Tetragonal YTiWIr2 from first principles

This crystal was modelled from YTiNbIr2 (I-4m2) by replacing Nb by W.

How was it computed?
The geometry is from r2SCAN (our DFT code, 500 eV cutoff) under symmetry constraints. Values from PBEsol (our DFT code) follow a separate relaxation.

Computing times, on virtual CPUs of a shared AMD EPYC server
Method | k-points | One run
r2SCAN (our DFT code) | 8×8×8 | 43 s on 1 CPU
PBEsol (our DFT code) | 8×8×8 | 34 s on 1 CPU
r2SCAN+D3(BJ)-ATM (our DFT code) | 8×8×8 | 37 s on 1 CPU
MS-B86bl (VASP) | 8×8×8 | not given
HSE06 (our DFT code) | 7×7×7 | 50 s on 4 CPUs
HSE12 (our DFT code) | 7×7×7 | 72 s on 4 CPUs
PBEsol+DMFT (w2dynamics) | 10×10×10 | not given
One run is the wall time to compute the 5-atom cell from scratch, at fixed geometry with those k-points, plus any analysis of its bands, orbitals and charges, which differs between methods. DMFT's k-points and times are for primitive cells, which can have fewer atoms, and one run covers its bands and all the iterations of its loop.

The plasma energy is the unscreened one, from the bands' slopes on the Fermi surface, which was sampled on a fine grid of its own, and not on the k-mesh. It is not the plasmon's energy, which is shifted by transitions between bands. Among metals that have been measured, Drude fits to optical data mostly come within 10% of such values for simple and noble metals. They are up to about 40% lower for transition metals and their compounds, and lower still for strongly correlated ones. The mean over directions is a root mean square. Spin-orbit coupling can matter with Ir and W: in tests on metals with 5d elements, it lowered the plasma energy by 5% typically and 17% at most. The resistivity is only the part that phonons cause in a perfect, ordered crystal, by the Boltzmann equation with harmonic phonons and no thermal expansion. In tests, half of 74 compounds measured 1.1 to 2 times r2SCAN's value, or 1.2 to 2.1 times PBEsol's, in part from their defects. A quarter measured more, carbides often several times as much, and a few about a third less than was computed. Spin-orbit coupling is left out, and can matter with Ir or W: in tests with Ta, W, Re, Ir and Pt, leaving it out put the resistivity 4 to 36% low. The mean over directions is the inverse of the mean conductivity, and is near a polycrystal's value.

Where are the atoms?
The crystal is tetragonal (I-4m2). Its primitive cell in extended XYZ format, in Å:
5
Lattice="-4.3117 0 0 0 4.3117 0 2.1559 -2.1559 -5.1927" pbc="T T T"
Ti 0 2.156 -2.596
Y 0 0 0
W -2.156 0 -2.596
Ir -2.156 2.156 -1.299
Ir 0 0 -3.893

What is known of its stability?
At 0 K, r2SCAN finds no imaginary vibration in a supercell of 135 atoms.

What does the calculation predict?
Formation energy (eV/atom): r2SCAN gives −0.662, PBEsol gives −0.540
Volume per atom (Å³): r2SCAN gives 19.31, PBEsol gives 18.95
Resistivity from phonons at 300 K (mean over directions), in μΩ cm: r2SCAN gives 26.4, PBEsol gives 24.3
Drude plasma energy (mean over directions), in eV: r2SCAN gives 3.99, PBEsol gives 3.94

It has no band gap in r2SCAN. It has none in HSE06 or HSE12 either. Dynamical mean-field theory (PBEsol+DMFT in w2dynamics; U = 3.7 eV and J = 0.57 eV on Ti d) describes the paramagnet at 600 K. Such results depend on U and J. The paramagnet is a Fermi liquid. It has a mass enhancement of 1.0 and no large unscreened d moment.